Relaxed structures: TiBiO3

In TiBiO3, every Bi atom was replaced by Sc, V or La. Each began in the structure of TiBiO3, and the atoms and the lattice relaxed within its symmetry.

TiScO3 (Pm-3m), unstable to distortion according to a learned potential, relaxed in PBEsol (VASP):
{"group": "Pm-3m", "cell": {"a": 3.799}, "sites": [["O", "3c", 0, 0.5, 0.5], ["Sc", "1a", 0, 0, 0], ["Ti", "1b", 0.5, 0.5, 0.5]]}

TiVO3 (Pm-3m), spin-polarized, not the ground state, unstable to distortion according to a learned potential, relaxed in PBEsol (VASP):
{"group": "Pm-3m", "cell": {"a": 3.793}, "sites": [["O", "3c", 0, 0.5, 0.5], ["Ti", "1b", 0.5, 0.5, 0.5], ["V", "1a", 0, 0, 0]]}
